Computed properties of Ga6NP2As3 (P3m1)

Ga6NP2As3 was modelled from Al6NP2As3 (P3m1; itself made from AlP by substitution) by replacing Al by Ga.

Method
VASP relaxed the cell in PBEsol, with PBE PAW potentials (N, P, Ga_d, As), a 520 eV cutoff, Gaussian smearing of 0.1 eV. A copy was also relaxed with the machine-learned potential MACE-MPA-0.

Computing times, on virtual CPUs of a shared server
Method | k-points | One run
PBEsol (VASP) | 8×8×2 | 3 min on 2 CPUs
MACE-MPA-0 | n/a | under 1 s on 1 CPU
One run is the wall time to compute the 12-atom cell from scratch, at fixed geometry with those k-points, plus any analysis of its bands, orbitals and charges, which differs between methods.

A machine-learned potential finds that this structure, once disturbed, distorts and gains at least 42 meV per atom. The formation energy's elemental references include orthorhombic P.

Structure
Trigonal, P3m1 (No. 156), with a = 3.821 Å, c = 18.847 Å
N 1b (1/3, 2/3, 0.1288)
Ga 1b (1/3, 2/3, 0.0257), 1c (2/3, 1/3, 0.1540), 1b (1/3, 2/3, 0.3213), 1c (2/3, 1/3, 0.4891), 1b (1/3, 2/3, 0.6675), 1c (2/3, 1/3, 0.8458)
P 1c (2/3, 1/3, 0.2798), 1b (1/3, 2/3, 0.4471)
As 1c (2/3, 1/3, 0.6192), 1b (1/3, 2/3, 0.7970), 1c (2/3, 1/3, 0.9747)

Properties
Method | Formation energy (eV/atom) | Volume per atom (Å³) | Bulk modulus (GPa)
PBEsol | −0.227 | 19.86 | n/a
MACE-MPA-0 | −0.261 | 20.72 | 74

It has no band gap in PBEsol.

Stability
At 0 K, MACE-MPA-0 finds it unstable, with imaginary vibration in a supercell of 48 atoms (down to 62i cm⁻¹).